Relaxed structures: Al4As3PO16

A uniaxial stress strained Al4As3PO16 along [001]. Positive strain is tensile. The atoms and the rest of the lattice relaxed, so that the only stress is the imposed one.

Al4As3PO16 (I-4), -3% uniaxial strain along [001], relaxed in PBE (VASP):
{"group": "I-4", "cell": {"a": 7.359, "c": 14.747}, "sites": [["Al", "8g", 0.2418, 0.2528, 0.1274], ["As", "2a", 0, 0, 0], ["As", "2b", 0, 0, 0.5], ["As", "2d", 0, 0.5, 0.75], ["O", "8g", 0.0508, 0.1867, 0.0634], ["O", "8g", 0.0582, 0.6865, 0.8123], ["O", "8g", 0.0631, 0.6621, 0.3082], ["O", "8g", 0.0659, 0.1797, 0.5649], ["P", "2c", 0, 0.5, 0.25]]}

Al4As3PO16 (I-4), -1.5% uniaxial strain along [001], relaxed in PBE (VASP):
{"group": "I-4", "cell": {"a": 7.318, "c": 14.975}, "sites": [["Al", "8g", 0.2417, 0.2527, 0.1274], ["As", "2a", 0, 0, 0], ["As", "2b", 0, 0, 0.5], ["As", "2d", 0, 0.5, 0.75], ["O", "8g", 0.0511, 0.1869, 0.063], ["O", "8g", 0.0584, 0.6866, 0.8121], ["O", "8g", 0.0641, 0.6621, 0.3077], ["O", "8g", 0.0665, 0.1797, 0.5644], ["P", "2c", 0, 0.5, 0.25]]}

Al4As3PO16 (I-4), +1.5% uniaxial strain along [001], relaxed in PBE (VASP):
{"group": "I-4", "cell": {"a": 7.237, "c": 15.431}, "sites": [["Al", "8g", 0.2414, 0.2525, 0.6273], ["As", "2a", 0, 0, 0], ["As", "2b", 0, 0, 0.5], ["As", "2c", 0, 0.5, 0.25], ["O", "8g", 0.0516, 0.1873, 0.5625], ["O", "8g", 0.0589, 0.6866, 0.3116], ["O", "8g", 0.0663, 0.6623, 0.8067], ["O", "8g", 0.0679, 0.1798, 0.0637], ["P", "2d", 0, 0.5, 0.75]]}

Al4As3PO16 (I-4), +3% uniaxial strain along [001], relaxed in PBE (VASP):
{"group": "I-4", "cell": {"a": 7.192, "c": 15.659}, "sites": [["Al", "8g", 0.2413, 0.2524, 0.6273], ["As", "2a", 0, 0, 0], ["As", "2b", 0, 0, 0.5], ["As", "2c", 0, 0.5, 0.25], ["O", "8g", 0.0517, 0.1876, 0.5622], ["O", "8g", 0.0589, 0.6869, 0.3115], ["O", "8g", 0.0672, 0.6626, 0.8063], ["O", "8g", 0.0683, 0.1801, 0.0633], ["P", "2d", 0, 0.5, 0.75]]}

Al4As3PO16 (I-4), +3% uniaxial strain along [001], other dimensions held, relaxed in PBE (VASP):
{"group": "I-4", "cell": {"a": 7.277, "c": 15.659}, "sites": [["Al", "8g", 0.2413, 0.2525, 0.6273], ["As", "2a", 0, 0, 0], ["As", "2b", 0, 0, 0.5], ["As", "2c", 0, 0.5, 0.25], ["O", "8g", 0.0553, 0.1842, 0.5622], ["O", "8g", 0.0629, 0.6832, 0.3114], ["O", "8g", 0.0711, 0.6587, 0.8063], ["O", "8g", 0.0723, 0.176, 0.0634], ["P", "2d", 0, 0.5, 0.75]]}
